Computed properties of Nb2WTiO8 (Pmmm)

Nb2WTiO8 was built from Nb2WVO8 (Pmmm; itself made from NbO2 by substitution) by replacing V by Ti.

How was it computed?
The geometry is from PBEsol (VASP, 520 eV cutoff) under symmetry constraints. Values from the machine-learned potential PET-OMat-S follow a separate relaxation.

Computing times, on virtual CPUs of a shared server
Method | k-points | One run
PBEsol (VASP) | 12×5×5 | 2.3 min on 4 CPUs
r2SCAN (VASP) | 12×5×5 | 4.5 min on 4 CPUs
PET-OMat-S | n/a | under 1 s on 1 CPU
One run is the wall time to compute the 12-atom cell from scratch, at fixed geometry with those k-points, plus any analysis of its bands, orbitals and charges, which differs between methods.

A machine-learned potential finds that this structure, once disturbed, distorts and gains at least 13 meV per atom. The density of states is a broadened average over interpolated bands, and can be 20% or more from the value at the Fermi level itself.

Where are the atoms?
The crystal is orthorhombic (Pmmm). Its primitive cell in POSCAR format:
Nb2WTiO8
1.0
2.8745 0 0
0 6.7974 0
0 0 6.8988
O Ti Nb W
8 1 2 1
Direct
0 0 0.2914
0.5 0.2928 0.5
0 0 0.7086
0.5 0.7072 0.5
0 0.5 0.7908
0.5 0.7906 0
0 0.5 0.2092
0.5 0.2094 0
0 0.5 0.5
0 0 0
0.5 0.5 0
0.5 0 0.5

What is known of its stability?
At 0 K, PET-OMat-S finds it unstable against strain.

What does the calculation predict?
Property | PBEsol | PET-OMat-S
Formation energy (eV/atom) | −2.566 | n/a
Volume per atom (Å³) | 11.23 | 11.98
Density of states within 0.4 eV of E_F (states/eV per atom) | 0.52 | n/a

It has no band gap in PBEsol, and the states at the Fermi level are mainly Nb d, W d and Ti d.